Relaxed structures: Ag3PO4

In Ag3PO4, a fraction x of the P atoms was replaced by As. Every composition used one cell of 16 atoms with 2 of these sites, and the atoms and the lattice relaxed.

Ag3PO4 (P-43n), relaxed in PBEsol (ABINIT):
{"group": "P-43n", "cell": {"a": 5.972}, "sites": [["Ag", "6d", 0, 0.5, 0.25], ["O", "8e", 0.1506, 0.1506, 0.8494], ["P", "2a", 0, 0, 0]]}

Ag6AsPO8 (P23), relaxed in PBE (VASP):
{"group": "P23", "cell": {"a": 6.168}, "sites": [["Ag", "6g", 0, 0.5, 0.2452], ["As", "1b", 0.5, 0.5, 0.5], ["O", "4e", 0.147, 0.147, 0.853], ["O", "4e", 0.3374, 0.3374, 0.3374], ["P", "1a", 0, 0, 0]]}
